Relaxed structures: SrRu2S4O2

Biaxial strain was applied to SrRu2S4O2 in the (001) plane. Positive strain is tensile. Indices refer to the conventional cell of the ordered crystal (C2). The atoms and the rest of the lattice relaxed, so that the only stress is the imposed one.

SrRu2S4O2 (C2), relaxed in r2SCAN:
{"group": "C2", "cell": {"a": 5.84, "b": 10.191, "c": 5.744, "beta": 94.73}, "sites": [["O", "4c", 0.199, 0.1944, 0.3402], ["Ru", "2b", 0, 0.3166, 0.5], ["Ru", "2b", 0, 0.6678, 0.5], ["S", "4c", 0.1006, 0.4867, 0.2761], ["S", "4c", 0.1819, 0.7873, 0.2246], ["Sr", "2a", 0, 0.0789, 0]]}

SrRu2S4O2 (C2), relaxed in r2SCAN+SOC:
{"group": "C2", "cell": {"a": 5.841, "b": 10.192, "c": 5.742, "beta": 94.73}, "sites": [["O", "4c", 0.1991, 0.1944, 0.3402], ["Ru", "2b", 0, 0.3166, 0.5], ["Ru", "2b", 0, 0.6678, 0.5], ["S", "4c", 0.1007, 0.4866, 0.2759], ["S", "4c", 0.1818, 0.7874, 0.2246], ["Sr", "2a", 0, 0.0789, 0]]}

SrRu2S4O2 (C2), -2% biaxial strain in the (001) plane, relaxed in r2SCAN:
{"group": "C2", "cell": {"a": 5.724, "b": 9.988, "c": 5.891, "beta": 95.12}, "sites": [["O", "4c", 0.1952, 0.1925, 0.3415], ["Ru", "2b", 0, 0.3168, 0.5], ["Ru", "2b", 0, 0.6682, 0.5], ["S", "4c", 0.1018, 0.4873, 0.2777], ["S", "4c", 0.1788, 0.7883, 0.2268], ["Sr", "2a", 0, 0.0788, 0]]}

SrRu2S4O2 (C2), -2% biaxial strain in the (001) plane, relaxed in PBEsol:
{"group": "C2", "cell": {"a": 5.73, "b": 9.933, "c": 5.717, "beta": 95.39}, "sites": [["O", "4c", 0.1957, 0.1934, 0.3372], ["Ru", "2b", 0, 0.3168, 0.5], ["Ru", "2b", 0, 0.6688, 0.5], ["S", "4c", 0.0996, 0.4881, 0.2721], ["S", "4c", 0.1792, 0.788, 0.2203], ["Sr", "2a", 0, 0.0753, 0]]}

SrRu2S4O2 (C2), -2% biaxial strain in the (001) plane, relaxed in r2SCAN+SOC:
{"group": "C2", "cell": {"a": 5.724, "b": 9.988, "c": 5.891, "beta": 95.12}, "sites": [["O", "4c", 0.1952, 0.1924, 0.3416], ["Ru", "2b", 0, 0.3168, 0.5], ["Ru", "2b", 0, 0.6681, 0.5], ["S", "4c", 0.1019, 0.4873, 0.2776], ["S", "4c", 0.1787, 0.7884, 0.2271], ["Sr", "2a", 0, 0.0789, 0]]}

SrRu2S4O2 (C2), -1% biaxial strain in the (001) plane, relaxed in r2SCAN:
{"group": "C2", "cell": {"a": 5.782, "b": 10.089, "c": 5.816, "beta": 94.89}, "sites": [["O", "4c", 0.1973, 0.1935, 0.341], ["Ru", "2b", 0, 0.3167, 0.5], ["Ru", "2b", 0, 0.6679, 0.5], ["S", "4c", 0.101, 0.487, 0.2769], ["S", "4c", 0.1805, 0.7878, 0.2257], ["Sr", "2a", 0, 0.0789, 0]]}

SrRu2S4O2 (C2), -1% biaxial strain in the (001) plane, relaxed in PBEsol:
{"group": "C2", "cell": {"a": 5.788, "b": 10.034, "c": 5.629, "beta": 95.1}, "sites": [["O", "4c", 0.198, 0.1942, 0.3365], ["Ru", "2b", 0, 0.3166, 0.5], ["Ru", "2b", 0, 0.6682, 0.5], ["S", "4c", 0.099, 0.4876, 0.2704], ["S", "4c", 0.1805, 0.7882, 0.2191], ["Sr", "2a", 0, 0.0753, 0]]}

SrRu2S4O2 (C2), -1% biaxial strain in the (001) plane, relaxed in r2SCAN+SOC:
{"group": "C2", "cell": {"a": 5.783, "b": 10.09, "c": 5.816, "beta": 94.9}, "sites": [["O", "4c", 0.1973, 0.1935, 0.341], ["Ru", "2b", 0, 0.3167, 0.5], ["Ru", "2b", 0, 0.6679, 0.5], ["S", "4c", 0.1011, 0.4869, 0.2767], ["S", "4c", 0.1804, 0.7879, 0.2258], ["Sr", "2a", 0, 0.0789, 0]]}

SrRu2S4O2 (C2), +1% biaxial strain in the (001) plane, relaxed in r2SCAN:
{"group": "C2", "cell": {"a": 5.899, "b": 10.293, "c": 5.672, "beta": 94.61}, "sites": [["O", "4c", 0.2005, 0.1952, 0.3392], ["Ru", "2b", 0, 0.3165, 0.5], ["Ru", "2b", 0, 0.6677, 0.5], ["S", "4c", 0.1002, 0.4864, 0.2752], ["S", "4c", 0.1829, 0.7869, 0.2236], ["Sr", "2a", 0, 0.079, 0]]}

SrRu2S4O2 (C2), +1% biaxial strain in the (001) plane, relaxed in PBEsol:
{"group": "C2", "cell": {"a": 5.905, "b": 10.237, "c": 5.444, "beta": 94.64}, "sites": [["O", "4c", 0.2012, 0.1953, 0.3338], ["Ru", "2b", 0, 0.316, 0.5], ["Ru", "2b", 0, 0.6674, 0.5], ["S", "4c", 0.0983, 0.4868, 0.2662], ["S", "4c", 0.1822, 0.7889, 0.2168], ["Sr", "2a", 0, 0.0745, 0]]}

SrRu2S4O2 (C2), +1% biaxial strain in the (001) plane, relaxed in r2SCAN+SOC:
{"group": "C2", "cell": {"a": 5.899, "b": 10.294, "c": 5.67, "beta": 94.6}, "sites": [["O", "4c", 0.2005, 0.1951, 0.3392], ["Ru", "2b", 0, 0.3165, 0.5], ["Ru", "2b", 0, 0.6677, 0.5], ["S", "4c", 0.1003, 0.4864, 0.275], ["S", "4c", 0.1829, 0.787, 0.2236], ["Sr", "2a", 0, 0.079, 0]]}

SrRu2S4O2 (C2), +2% biaxial strain in the (001) plane, relaxed in r2SCAN:
{"group": "C2", "cell": {"a": 5.957, "b": 10.395, "c": 5.598, "beta": 94.5}, "sites": [["O", "4c", 0.2017, 0.1957, 0.3379], ["Ru", "2b", 0, 0.3164, 0.5], ["Ru", "2b", 0, 0.6676, 0.5], ["S", "4c", 0.0998, 0.4861, 0.2739], ["S", "4c", 0.1838, 0.7866, 0.2227], ["Sr", "2a", 0, 0.0791, 0]]}

SrRu2S4O2 (C2), +2% biaxial strain in the (001) plane, relaxed in PBEsol:
{"group": "C2", "cell": {"a": 5.964, "b": 10.338, "c": 5.34, "beta": 94.44}, "sites": [["O", "4c", 0.2024, 0.1956, 0.3316], ["Ru", "2b", 0, 0.3156, 0.5], ["Ru", "2b", 0, 0.667, 0.5], ["S", "4c", 0.0973, 0.4864, 0.2627], ["S", "4c", 0.1823, 0.7898, 0.2158], ["Sr", "2a", 0, 0.0737, 0]]}

SrRu2S4O2 (C2), +2% biaxial strain in the (001) plane, relaxed in r2SCAN+SOC:
{"group": "C2", "cell": {"a": 5.958, "b": 10.396, "c": 5.598, "beta": 94.51}, "sites": [["O", "4c", 0.2017, 0.1957, 0.3379], ["Ru", "2b", 0, 0.3164, 0.5], ["Ru", "2b", 0, 0.6676, 0.5], ["S", "4c", 0.0999, 0.4861, 0.2739], ["S", "4c", 0.1837, 0.7866, 0.2227], ["Sr", "2a", 0, 0.0791, 0]]}

SrRu2S4O2 (C2), +2% biaxial strain in the (001) plane, other dimensions held, relaxed in r2SCAN:
{"group": "C2", "cell": {"a": 5.957, "b": 10.395, "c": 5.744, "beta": 94.82}, "sites": [["O", "4c", 0.2012, 0.1962, 0.3411], ["Ru", "2b", 0, 0.3162, 0.5], ["Ru", "2b", 0, 0.6679, 0.5], ["S", "4c", 0.0969, 0.4861, 0.2786], ["S", "4c", 0.184, 0.7841, 0.2266], ["Sr", "2a", 0, 0.0831, 0]]}

SrRu2S4O2 (C2), +2% biaxial strain in the (001) plane, other dimensions held, relaxed in PBEsol:
{"group": "C2", "cell": {"a": 5.964, "b": 10.338, "c": 5.54, "beta": 94.96}, "sites": [["O", "4c", 0.2019, 0.1965, 0.3367], ["Ru", "2b", 0, 0.3159, 0.5], ["Ru", "2b", 0, 0.6678, 0.5], ["S", "4c", 0.0951, 0.4867, 0.2715], ["S", "4c", 0.1835, 0.7854, 0.2201], ["Sr", "2a", 0, 0.0791, 0]]}

SrRu2S4O2 (C2), +2% biaxial strain in the (001) plane, other dimensions held, relaxed in r2SCAN+SOC:
{"group": "C2", "cell": {"a": 5.958, "b": 10.396, "c": 5.743, "beta": 94.82}, "sites": [["O", "4c", 0.2012, 0.1961, 0.3411], ["Ru", "2b", 0, 0.3161, 0.5], ["Ru", "2b", 0, 0.6679, 0.5], ["S", "4c", 0.097, 0.4861, 0.2785], ["S", "4c", 0.1839, 0.7842, 0.2266], ["Sr", "2a", 0, 0.0831, 0]]}
